Relaxed structures: SnSi3Ge4

Shear strain was applied to SnSi3Ge4 between [0001] and [1-100]. The strain is the decrease of the right angle between them, in hundredths of a radian. Only the atoms relaxed in the strained cells.

SnSi3Ge4 (P3m1), +1.5% shear strain between [0001] and [1-100], relaxed in LDA:
{"group": "Cm", "cell": {"a": 6.871, "b": 3.967, "c": 13.143, "beta": 90.86}, "sites": [["Ge", "2a", 0.166, 0.5, 0.9142], ["Ge", "2a", 0.1661, 0.5, 0.0999], ["Ge", "2a", 0.1666, 0.5, 0.5789], ["Ge", "2a", 0.1676, 0.5, 0.3951], ["Si", "2a", 0.3333, 0, 0.337], ["Si", "2a", 0.3338, 0, 0.1579], ["Si", "2a", 0.4983, 0.5, 0.8565], ["Sn", "2a", 0.0016, 0, 0.6606]]}

SnSi3Ge4 (P3m1), +3% shear strain between [0001] and [1-100], relaxed in LDA:
{"group": "Cm", "cell": {"a": 6.871, "b": 3.967, "c": 13.144, "beta": 91.72}, "sites": [["Ge", "2a", 0.1651, 0.5, 0.9142], ["Ge", "2a", 0.1655, 0.5, 0.0998], ["Ge", "2a", 0.1671, 0.5, 0.5789], ["Ge", "2a", 0.1683, 0.5, 0.3951], ["Si", "2a", 0.333, 0, 0.337], ["Si", "2a", 0.3341, 0, 0.1579], ["Si", "2a", 0.4965, 0.5, 0.8565], ["Sn", "2a", 0.0038, 0, 0.6607]]}

SnSi3Ge4 (P3m1), +4.5% shear strain between [0001] and [1-100], relaxed in LDA:
{"group": "Cm", "cell": {"a": 6.872, "b": 3.967, "c": 13.145, "beta": 92.58}, "sites": [["Ge", "2a", 0.1646, 0.5, 0.9142], ["Ge", "2a", 0.1647, 0.5, 0.0998], ["Ge", "2a", 0.1674, 0.5, 0.5789], ["Ge", "2a", 0.169, 0.5, 0.3951], ["Si", "2a", 0.3325, 0, 0.337], ["Si", "2a", 0.3342, 0, 0.1579], ["Si", "2a", 0.4951, 0.5, 0.8564], ["Sn", "2a", 0.0058, 0, 0.6608]]}
